Relaxed structures: ZrNiGe

Films of ZrNiGe were cut with (10-10) or (11-20) faces. Each has the bulk's composition, and bare surfaces. Indices refer to the conventional cell of the ordered crystal (P63mc). The in-plane lattice was held at the bulk's, and all atoms relaxed.

ZrNiGe (P63mc), relaxed in r2SCAN+rVV10:
{"group": "P6_3mc", "cell": {"a": 4.08, "c": 6.546}, "sites": [["Ge", "2b", "1/3", "2/3", 0.7671], ["Ni", "2b", "1/3", "2/3", 0.1694], ["Zr", "2a", 0, 0, 0.001]]}

The (10-10) surface of ZrNiGe (P63mc), 10.6 Å film, relaxed in r2SCAN+rVV10:
18
Lattice="4.0794 0 0 0 6.5466 0 0 0 22.4043" pbc="T T F"
Ge 0 4.799 6.509
Ni 0 2.294 6.603
Zr 2.04 6.499 7.494
Zr 2.04 3.316 7.723
Ge 0 1.404 8.829
Ni 0 5.44 8.91
Ni 2.04 2.083 10.021
Ge 2.04 4.859 10.021
Zr 0 3.265 11.115
Zr 0 6.539 11.289
Ge 2.04 1.585 12.384
Ni 2.04 5.356 12.383
Ni 0 2.166 13.494
Ge 0 4.677 13.576
Zr 2.04 0.043 14.681
Zr 2.04 3.226 14.91
Ni 0 5.567 15.801
Ge 0 1.526 15.895

The (11-20) surface of ZrNiGe (P63mc), 8.1 Å film, relaxed in r2SCAN:
24
Lattice="6.5731 0 0 0 7.0852 0 0 0 19.1082" pbc="T T F"
Ge 1.477 1.256 6.387
Ge 4.764 5.829 6.387
Ni 5.562 1.048 6.611
Zr 3.21 3.515 6.581
Zr 6.496 3.571 6.581
Ni 2.275 6.038 6.611
Zr 3.328 0.015 8.508
Ge 4.828 2.367 8.507
Ge 1.541 4.718 8.507
Zr 0.042 7.07 8.508
Ni 2.135 2.368 8.578
Ni 5.421 4.717 8.578
Ni 5.421 1.175 10.53
Ni 2.135 5.911 10.53
Ge 1.541 1.175 10.601
Zr 0.042 3.528 10.601
Zr 3.328 3.558 10.601
Ge 4.828 5.91 10.601
Zr 6.496 0.028 12.527
Ni 2.275 2.495 12.497
Ni 5.562 4.59 12.497
Zr 3.21 7.057 12.527
Ge 4.764 2.286 12.722
Ge 1.477 4.799 12.722

The (11-20) surface of ZrNiGe (P63mc), 8.1 Å film, relaxed in PBEsol:
24
Lattice="6.4837 0 0 0 7.0531 0 0 0 19.1082" pbc="T T F"
Ge 1.465 1.243 6.394
Ge 4.707 5.81 6.394
Ni 5.468 1.056 6.614
Zr 3.186 3.494 6.588
Zr 6.427 3.559 6.588
Ni 2.226 5.997 6.614
Zr 3.285 0.015 8.514
Ge 4.773 2.36 8.517
Ge 1.531 4.694 8.517
Zr 0.043 7.038 8.514
Ni 2.083 2.35 8.575
Ni 5.325 4.703 8.575
Ni 5.325 1.176 10.533
Ni 2.083 5.877 10.533
Ge 1.531 1.167 10.591
Zr 0.043 3.512 10.595
Zr 3.285 3.542 10.595
Ge 4.773 5.886 10.591
Zr 6.427 0.032 12.52
Ni 2.226 2.471 12.494
Ni 5.468 4.583 12.494
Zr 3.186 7.021 12.52
Ge 4.707 2.284 12.714
Ge 1.465 4.769 12.714

The (11-20) surface of ZrNiGe (P63mc), 8.1 Å film, relaxed in r2SCAN+rVV10:
24
Lattice="6.5466 0 0 0 7.0658 0 0 0 19.1082" pbc="T T F"
Ge 1.471 1.247 6.388
Ge 4.745 5.818 6.388
Ni 5.533 1.052 6.614
Zr 3.205 3.502 6.581
Zr 6.478 3.563 6.581
Ni 2.259 6.014 6.614
Zr 3.315 0.013 8.51
Ge 4.811 2.362 8.512
Ge 1.537 4.704 8.512
Zr 0.042 7.053 8.51
Ni 2.123 2.359 8.576
Ni 5.396 4.707 8.576
Ni 5.396 1.174 10.532
Ni 2.123 5.892 10.532
Ge 1.537 1.171 10.596
Zr 0.042 3.52 10.598
Zr 3.315 3.546 10.598
Ge 4.811 5.895 10.596
Zr 6.478 0.03 12.527
Ni 2.259 2.481 12.494
Ni 5.533 4.585 12.494
Zr 3.205 7.035 12.527
Ge 4.745 2.285 12.72
Ge 1.471 4.78 12.72
